Relaxed structures: Ca4MgSe5

One point defect at a time was put into Ca4MgSe5: Se vacancy (site 2 of 3); Se vacancy (site 3 of 3); Se interstitial. The perfect cell has 40 atoms. Its lattice was held, and the atoms relaxed.

Ca4MgSe5 (R-3m), relaxed in HSE06:
{"group": "R-3m", "cell": {"a": 4.134, "c": 50.7}, "sites": [["Ca", "6c", 0, 0, 0.2009], ["Ca", "6c", 0, 0, 0.3973], ["Mg", "3a", 0, 0, 0], ["Se", "3b", 0, 0, 0.5], ["Se", "6c", 0, 0, 0.0982], ["Se", "6c", 0, 0, 0.304]]}

A neutral Se vacancy (site 2 of 3) in Ca4MgSe5 (R-3m), 40-atom cell, relaxed in HSE06:
{"group": "R3m", "cell": {"a": 8.268, "c": 50.7}, "sites": [["Ca", "3a", 0, 0, 0.2008], ["Ca", "3a", 0, 0, 0.3973], ["Ca", "3a", 0, 0, 0.6027], ["Ca", "3a", 0, 0, 0.7991], ["Ca", "9b", 0.0008, 0.5004, 0.2007], ["Ca", "9b", 0.0039, 0.502, 0.7986], ["Ca", "9b", 0.1667, 0.3334, 0.936], ["Ca", "9b", 0.1687, 0.3375, 0.7311], ["Mg", "3a", 0, 0, 0.0001], ["Mg", "9b", 0.1674, 0.3349, 0.3335], ["Se", "3a", 0, 0, 0.3042], ["Se", "3a", 0, 0, 0.4994], ["Se", "3a", 0, 0, 0.6966], ["Se", "3a", 0, 0, 0.9017], ["Se", "9b", 0.0001, 0.5, 0.0982], ["Se", "9b", 0.0002, 0.5001, 0.3041], ["Se", "9b", 0.0007, 0.5003, 0.6962], ["Se", "9b", 0.1667, 0.3334, 0.2351], ["Se", "9b", 0.1669, 0.3339, 0.8331]]}

A neutral Se vacancy (site 2 of 3) in Ca4MgSe5 (R-3m), 40-atom cell, relaxed in PBEsol:
{"group": "R3m", "cell": {"a": 8.183, "c": 50.103}, "sites": [["Ca", "3a", 0, 0, 0.1025], ["Ca", "3a", 0, 0, 0.2992], ["Ca", "3a", 0, 0, 0.7009], ["Ca", "3a", 0, 0, 0.8975], ["Ca", "9b", 0.0001, 0.5, 0.8975], ["Ca", "9b", 0.0038, 0.5019, 0.1021], ["Ca", "9b", 0.167, 0.3341, 0.6327], ["Ca", "9b", 0.1685, 0.337, 0.0346], ["Mg", "3a", 0, 0, 0.4999], ["Mg", "9b", 0.0014, 0.5007, 0.4998], ["Se", "3a", 0, 0, 0.0007], ["Se", "3a", 0, 0, 0.1961], ["Se", "3a", 0, 0, 0.5984], ["Se", "3a", 0, 0, 0.803], ["Se", "9b", 0.0001, 0.5001, 0.5984], ["Se", "9b", 0.0006, 0.5003, 0.0002], ["Se", "9b", 0.1667, 0.3334, 0.735], ["Se", "9b", 0.1668, 0.3335, 0.5295], ["Se", "9b", 0.167, 0.3341, 0.1369]]}

A neutral Se vacancy (site 2 of 3) in Ca4MgSe5 (R-3m), 40-atom cell, relaxed in r2SCAN:
{"group": "R3m", "cell": {"a": 8.262, "c": 50.644}, "sites": [["Ca", "3a", 0, 0, 0.1026], ["Ca", "3a", 0, 0, 0.2991], ["Ca", "3a", 0, 0, 0.7008], ["Ca", "3a", 0, 0, 0.8974], ["Ca", "9b", 0.0007, 0.5004, 0.7006], ["Ca", "9b", 0.0035, 0.5017, 0.2987], ["Ca", "9b", 0.1667, 0.3334, 0.4359], ["Ca", "9b", 0.1685, 0.3369, 0.2312], ["Mg", "3a", 0, 0, 0.5001], ["Mg", "9b", 0.1674, 0.3347, 0.8335], ["Se", "3a", 0, 0, 0.1968], ["Se", "3a", 0, 0, 0.4016], ["Se", "3a", 0, 0, 0.804], ["Se", "3a", 0, 0, 0.9994], ["Se", "9b", 0.0001, 0.5, 0.5982], ["Se", "9b", 0.0002, 0.5001, 0.8039], ["Se", "9b", 0.0007, 0.5004, 0.1964], ["Se", "9b", 0.1667, 0.3334, 0.735], ["Se", "9b", 0.167, 0.3339, 0.3331]]}

A neutral Se vacancy (site 3 of 3) in Ca4MgSe5 (R-3m), 40-atom cell, relaxed in HSE06:
{"group": "R3m", "cell": {"a": 8.268, "c": 50.7}, "sites": [["Ca", "3a", 0, 0, 0.2011], ["Ca", "3a", 0, 0, 0.3974], ["Ca", "3a", 0, 0, 0.6028], ["Ca", "3a", 0, 0, 0.7991], ["Ca", "9b", 0.0001, 0.5001, 0.7991], ["Ca", "9b", 0.0012, 0.5006, 0.397], ["Ca", "9b", 0.167, 0.334, 0.5346], ["Ca", "9b", 0.1678, 0.3357, 0.9367], ["Mg", "3a", 0, 0, 0.9998], ["Mg", "9b", 0.0048, 0.5024, 0.9994], ["Se", "3a", 0, 0, 0.0979], ["Se", "3a", 0, 0, 0.5002], ["Se", "3a", 0, 0, 0.6957], ["Se", "3a", 0, 0, 0.9024], ["Se", "9b", 0.0001, 0.5, 0.5001], ["Se", "9b", 0.001, 0.5005, 0.9022], ["Se", "9b", 0.1667, 0.3335, 0.4315], ["Se", "9b", 0.1668, 0.3335, 0.6373], ["Se", "9b", 0.1678, 0.3356, 0.0288]]}

A neutral Se vacancy (site 3 of 3) in Ca4MgSe5 (R-3m), 40-atom cell, relaxed in PBEsol:
{"group": "R3m", "cell": {"a": 8.183, "c": 50.103}, "sites": [["Ca", "3a", 0, 0, 0.1024], ["Ca", "3a", 0, 0, 0.299], ["Ca", "3a", 0, 0, 0.7008], ["Ca", "3a", 0, 0, 0.8973], ["Ca", "9b", 0.0005, 0.5002, 0.2989], ["Ca", "9b", 0.0013, 0.5007, 0.8969], ["Ca", "9b", 0.1668, 0.3336, 0.0342], ["Ca", "9b", 0.1675, 0.3349, 0.4362], ["Mg", "3a", 0, 0, 0.5001], ["Mg", "9b", 0.1701, 0.3403, 0.8341], ["Se", "3a", 0, 0, 0.402], ["Se", "3a", 0, 0, 0.5977], ["Se", "3a", 0, 0, 0.8043], ["Se", "3a", 0, 0, 0.9998], ["Se", "9b", 0.0002, 0.5001, 0.4017], ["Se", "9b", 0.0003, 0.5001, 0.1963], ["Se", "9b", 0.002, 0.501, 0.8042], ["Se", "9b", 0.1667, 0.3334, 0.3332], ["Se", "9b", 0.1673, 0.3345, 0.9312]]}

A neutral Se vacancy (site 3 of 3) in Ca4MgSe5 (R-3m), 40-atom cell, relaxed in r2SCAN:
{"group": "R3m", "cell": {"a": 8.262, "c": 50.644}, "sites": [["Ca", "3a", 0, 0, 0.1027], ["Ca", "3a", 0, 0, 0.2992], ["Ca", "3a", 0, 0, 0.701], ["Ca", "3a", 0, 0, 0.8975], ["Ca", "9b", 0.0001, 0.5001, 0.2992], ["Ca", "9b", 0.0011, 0.5005, 0.8971], ["Ca", "9b", 0.167, 0.3339, 0.0345], ["Ca", "9b", 0.1676, 0.3352, 0.4366], ["Mg", "3a", 0, 0, 0.4998], ["Mg", "9b", 0.0045, 0.5023, 0.4994], ["Se", "3a", 0, 0, 0.0002], ["Se", "3a", 0, 0, 0.1959], ["Se", "3a", 0, 0, 0.4023], ["Se", "3a", 0, 0, 0.598], ["Se", "9b", 0.0001, 0.5, 0.0001], ["Se", "9b", 0.0011, 0.5006, 0.4021], ["Se", "9b", 0.1667, 0.3335, 0.9315], ["Se", "9b", 0.1668, 0.3335, 0.1371], ["Se", "9b", 0.1678, 0.3356, 0.529]]}

A neutral Se interstitial in Ca4MgSe5 (R-3m), 40-atom cell, relaxed in HSE06:
41
Lattice="4.1338 7.16 0 -8.2677 0 0 -4.1338 -2.3867 16.9" pbc="T T T"
Mg -6.06 3.476 0.048
Mg -3.964 7.068 0.04
Mg -1.877 3.32 0.154
Mg 0.575 6.869 0.334
Se -6.207 1.192 1.629
Se 0.069 4.687 1.607
Se -1.947 1.159 1.663
Se -4.144 4.74 1.652
Ca -4.133 2.378 3.32
Ca -2.054 5.962 3.29
Ca 0.077 2.371 3.393
Ca 2.128 5.916 3.403
Se -4.117 0.001 5.027
Se -2.049 3.588 5.031
Se -8.241 0.002 5.067
Se -6.174 3.582 5.085
Ca -2.06 1.219 6.749
Ca -6.188 1.217 6.753
Ca -4.12 4.797 6.757
Ca 0.004 4.801 6.751
Se -6.206 -1.138 8.439
Se -4.137 2.429 8.445
Se -2.072 -1.151 8.467
Se -0.002 2.436 8.464
Ca -4.176 0.064 10.14
Ca -2.099 3.682 10.13
Ca -8.27 0.067 10.162
Ca -6.196 3.625 10.181
Se -2.167 1.352 11.808
Se -6.19 1.237 11.897
Se -4.143 4.863 11.852
Se -0.036 4.852 11.874
Ca -10.426 -0.935 13.392
Ca -8.37 2.416 13.434
Ca -6.236 -1.158 13.706
Ca -4.204 2.55 13.762
Se -4.049 -0.05 15.44
Se -8.143 0.245 15.383
Se -1.88 3.533 15.442
Se -5.178 4.866 15.423
Se -6.557 2.887 15.504

A neutral Se interstitial in Ca4MgSe5 (R-3m), 40-atom cell, relaxed in PBEsol:
41
Lattice="4.0917 7.087 0 -8.1834 0 0 -4.0917 -2.3623 16.701" pbc="T T T"
Mg -6.01 3.454 0.036
Mg -3.943 7.017 0.032
Mg -1.842 3.403 0.177
Mg 0.496 6.809 0.419
Se -6.084 1.151 1.602
Se -1.89 1.153 1.647
Se 0.097 4.607 1.638
Se -4.055 4.697 1.636
Ca -4.06 2.347 3.284
Ca -2.017 5.886 3.279
Ca 0.097 2.311 3.37
Ca 2.134 5.853 3.369
Se -8.148 -0.022 5.019
Se -4.064 -0.015 4.969
Se -6.098 3.528 5.022
Se -2.016 3.529 4.981
Ca -6.129 1.181 6.673
Ca -2.045 1.18 6.674
Ca -4.082 4.723 6.683
Ca 0.005 4.731 6.674
Se -6.156 -1.153 8.335
Se -4.118 2.373 8.336
Se -2.063 -1.166 8.369
Se -0.018 2.38 8.356
Ca -8.202 0.038 10.048
Ca -4.159 0.044 10.014
Ca -2.121 3.599 9.991
Ca -6.171 3.55 10.051
Se -2.155 1.296 11.675
Se -4.15 4.77 11.684
Se -0.131 4.771 11.685
Se -6.146 1.192 11.766
Ca -10.448 -1.025 13.18
Ca -8.289 2.418 13.267
Ca -6.267 -1.194 13.573
Ca -4.151 2.503 13.582
Se -9.01 -1.952 15.189
Se -4.023 -0.042 15.244
Se -7.942 0.419 15.247
Se -6.411 3.056 15.263
Se -1.885 3.457 15.282

A neutral Se interstitial in Ca4MgSe5 (R-3m), 40-atom cell, relaxed in r2SCAN:
41
Lattice="4.1311 7.1553 0 -8.2622 0 0 -4.1311 -2.3851 16.8813" pbc="T T T"
Mg -3.954 7.063 0.038
Mg -6.061 3.475 0.053
Mg -1.876 3.337 0.153
Mg 0.588 6.847 0.335
Se -6.205 1.194 1.639
Se 0.068 4.683 1.617
Se -1.948 1.16 1.661
Se -4.136 4.738 1.658
Ca -4.131 2.375 3.319
Ca -2.054 5.96 3.295
Ca 0.07 2.367 3.394
Ca 2.127 5.916 3.405
Se -4.115 0 5.026
Se -2.05 3.585 5.03
Se -8.238 0 5.066
Se -6.172 3.578 5.08
Ca -6.187 1.214 6.747
Ca -2.062 1.216 6.744
Ca 0.002 4.795 6.745
Ca -4.121 4.791 6.751
Se -6.204 -1.142 8.43
Se -4.139 2.424 8.436
Se -2.073 -1.154 8.458
Se -0.005 2.43 8.453
Ca -8.267 0.063 10.15
Ca -4.176 0.061 10.128
Ca -2.102 3.672 10.117
Ca -6.197 3.617 10.167
Se -2.164 1.342 11.796
Se -4.146 4.853 11.831
Se -6.188 1.23 11.882
Se -0.046 4.842 11.854
Ca -10.436 -0.951 13.369
Ca -8.36 2.416 13.414
Ca -6.242 -1.168 13.689
Ca -4.199 2.548 13.742
Se -4.051 -0.048 15.413
Se -8.121 0.267 15.368
Se -1.875 3.518 15.42
Se -5.13 4.918 15.402
Se -6.538 2.913 15.472
